Relaxed structures: Ge13C

In Ge13C, every Ge atom was replaced by Si or Sn. Each began in the structure of Ge13C, and the atoms and the lattice relaxed within its symmetry.

Ge13C (I-4m2), relaxed in PBEsol (VASP):
{"group": "I-4m2", "cell": {"a": 3.9, "c": 38.752}, "sites": [["C", "2c", 0, 0.5, 0.25], ["Ge", "2b", 0, 0, 0.5], ["Ge", "4e", 0, 0, 0.075], ["Ge", "4e", 0, 0, 0.2243], ["Ge", "4e", 0, 0, 0.3501], ["Ge", "4f", 0, 0.5, 0.1123], ["Ge", "4f", 0, 0.5, 0.5374], ["Ge", "4f", 0, 0.5, 0.6869]]}

Si13C (I-4m2), relaxed in PBEsol (VASP):
{"group": "I-4m2", "cell": {"a": 3.733, "c": 37.07}, "sites": [["C", "2c", 0, 0.5, 0.25], ["Si", "2b", 0, 0, 0.5], ["Si", "4e", 0, 0, 0.075], ["Si", "4e", 0, 0, 0.2244], ["Si", "4e", 0, 0, 0.3501], ["Si", "4f", 0, 0.5, 0.1125], ["Si", "4f", 0, 0.5, 0.5375], ["Si", "4f", 0, 0.5, 0.6871]]}

Sn13C (I-4m2), relaxed in PBEsol (VASP):
{"group": "I-4m2", "cell": {"a": 4.466, "c": 44.425}, "sites": [["C", "2c", 0, 0.5, 0.25], ["Sn", "2b", 0, 0, 0.5], ["Sn", "4e", 0, 0, 0.0762], ["Sn", "4e", 0, 0, 0.2286], ["Sn", "4e", 0, 0, 0.3475], ["Sn", "4f", 0, 0.5, 0.1141], ["Sn", "4f", 0, 0.5, 0.538], ["Sn", "4f", 0, 0.5, 0.69]]}

Si13C (I-4m2), held on the lattice of Ge13C, relaxed in r2SCAN (VASP):
{"group": "I-4m2", "cell": {"a": 3.907, "c": 38.79}, "sites": [["C", "2c", 0, 0.5, 0.25], ["Si", "2b", 0, 0, 0.5], ["Si", "4e", 0, 0, 0.0744], ["Si", "4e", 0, 0, 0.2225], ["Si", "4e", 0, 0, 0.3513], ["Si", "4f", 0, 0.5, 0.1115], ["Si", "4f", 0, 0.5, 0.5372], ["Si", "4f", 0, 0.5, 0.6857]]}

Si13C (I-4m2), held on the lattice of Ge13C, relaxed in PBEsol (VASP):
{"group": "I-4m2", "cell": {"a": 3.9, "c": 38.752}, "sites": [["C", "2c", 0, 0.5, 0.25], ["Si", "2b", 0, 0, 0.5], ["Si", "4e", 0, 0, 0.0746], ["Si", "4e", 0, 0, 0.2231], ["Si", "4e", 0, 0, 0.3509], ["Si", "4f", 0, 0.5, 0.1119], ["Si", "4f", 0, 0.5, 0.5373], ["Si", "4f", 0, 0.5, 0.6862]]}
